Computed properties of AgAu2Fe4 (Cmmm)

AgAu2Fe4 was modelled from PtAu2Cu4 (Cmmm) by replacing Cu by Fe, then replacing Pt by Ag.

VASP relaxed the cell in PBEsol, with PBE PAW potentials (Fe, Ag, Au), a 450 eV cutoff, Gaussian smearing of 0.1 eV. That geometry also served for r2SCAN (VASP). A copy was also relaxed with the machine-learned potential PET-OMat-S.

Computing times, on virtual CPUs of a shared Intel Xeon server
Method | k-points | One run
PBEsol (VASP) | 14×13×13 | not given
r2SCAN (VASP) | 14×13×13 | not given
MS-B86bl (VASP) | 14×13×13 | not given
PET-OMat-S | n/a | under 1 s on 1 CPU
PBEsol+DMFT (w2dynamics) | 12×12×12 | 7.9 min on 16 CPUs
One run is the wall time to compute the 7-atom cell from scratch, at fixed geometry with those k-points, plus any analysis of its bands, orbitals and charges, which differs between methods. DMFT's k-points and times are for primitive cells, which can have fewer atoms, and one run covers its bands and all the iterations of its loop.

A machine-learned potential finds that this structure, once disturbed, distorts and gains at least 23 meV per atom. The density of states is a broadened average over interpolated bands, and can be 20% or more from the value at the Fermi level itself. Bulk AgAu2Fe4 was computed with parallel spins. At its relaxed geometry under PBEsol, the lower of two antiparallel starts ends within 15 meV per magnetic atom, so the true order is left open.

The crystal is orthorhombic (Cmmm). Its primitive cell in JSON:
{"lattice_angstrom": [[0.0, 0.0, -2.8532], [-2.8959, 0.0, 0.0], [-1.4479, 11.9359, 0.0]], "species": ["Fe", "Fe", "Fe", "Fe", "Ag", "Au", "Au"], "fractional": [[0.0, 0.874, 0.2521], [0.0, 0.126, 0.7479], [0.5, 0.5748, 0.8504], [0.5, 0.4252, 0.1496], [0.0, 0.0, 0.0], [0.5, 0.6999, 0.6001], [0.5, 0.3001, 0.3999]]}

At 0 K, PET-OMat-S finds it unstable against strain. In PBEsol it is unstable against its elements.

Formation energy (eV/atom): PBEsol gives 0.237, PET-OMat-S gives 0.202
Spin moment per atom (μB): PBEsol gives 1.47, r2SCAN gives 1.62
Volume per atom (Å³): PBEsol gives 14.09, PET-OMat-S gives 14.94
Density of states at E_F (states/eV per atom): PBEsol gives 0.86, r2SCAN gives 0.67

It has no band gap in PBEsol, and the states at the Fermi level are mainly Fe d. Dynamical mean-field theory (PBEsol+DMFT in w2dynamics; U = 6.6 eV and J = 0.82 eV on Fe d) describes the paramagnet at 600 K. Such results depend on U and J. The paramagnet is a bad metal, in which d electrons of Fe scatter too strongly to form quasiparticles, so it has no mass enhancement. It has unscreened d moments of up to 2.1 μB.